Crystal record: BaMg2Ag2 (I4/mmm)

This crystal was derived from BaMg2Au2 (I4/mmm) by replacing Au by Ag.

The geometry is from r2SCAN (our DFT code, 500 eV cutoff) under symmetry constraints. Values from the hybrid HSE06 (our DFT code), PBEsol (our DFT code) and the machine-learned potential PET-MAD-S 1.6 follow a separate relaxation.

Computing times, on virtual CPUs of a shared AMD EPYC server
Method | k-points | One run
r2SCAN (our DFT code) | 8×8×8 | 42 s on 1 CPU
r2SCAN (VASP) | 8×8×8 | not given
PBEsol (our DFT code) | 8×8×8 | 27 s on 1 CPU
rSCAN (VASP) | 8×8×8 | not given
MN15-L (VASP) | 8×8×8 | not given
HSE12s (our DFT code) | 7×7×7 | 31 s on 6 CPUs
HSE06 (our DFT code) | 7×7×7 | 29 s on 6 CPUs
PET-MAD-S 1.6 | n/a | under 1 s on 1 CPU
One run is the wall time to compute the 5-atom cell from scratch, at fixed geometry with those k-points, plus any analysis of its bands, orbitals and charges, which differs between methods.

HSE06 tends to make a metal's bands too wide and its moments too large, so a GGA is often nearer to measurement. The density of states is a broadened average over interpolated bands, and can be 20% or more from the value at the Fermi level itself.

Property | Method and value
Formation energy (eV/atom) | r2SCAN gives −0.206, HSE06 gives −0.206, PBEsol gives −0.216, PET-MAD-S 1.6 gives −0.232
Volume per atom (Å³) | r2SCAN gives 26.57, HSE06 gives 27.36, PBEsol gives 25.59, PET-MAD-S 1.6 gives 26.41
Bulk modulus (GPa) | HSE06 gives 34, PBEsol gives 41, PET-MAD-S 1.6 gives 41
Density of states at E_F (states/eV per atom) | r2SCAN gives 0.52, HSE06 gives 0.48, PBEsol gives 0.56
Shear modulus (GPa) | PBEsol gives 15, PET-MAD-S 1.6 gives 15
Debye temperature from elasticity (K) | PBEsol gives 192, PET-MAD-S 1.6 gives 196

It has no band gap in r2SCAN. It has none in HSE12s or HSE06 either.

At 0 K, r2SCAN finds no imaginary vibration at the zone centre.

The crystal is tetragonal (I4/mmm). Its primitive cell in JSON:
{"lattice_angstrom": [[-4.5318, 0.0, 0.0], [0.0, 4.5318, 0.0], [2.2659, -2.2659, -6.4679]], "species": ["Mg", "Mg", "Ba", "Ag", "Ag"], "fractional": [[0.75, 0.25, 0.5], [0.25, 0.75, 0.5], [0.0, 0.0, 0.0], [0.6146, 0.6146, 0.2293], [0.3854, 0.3854, 0.7707]]}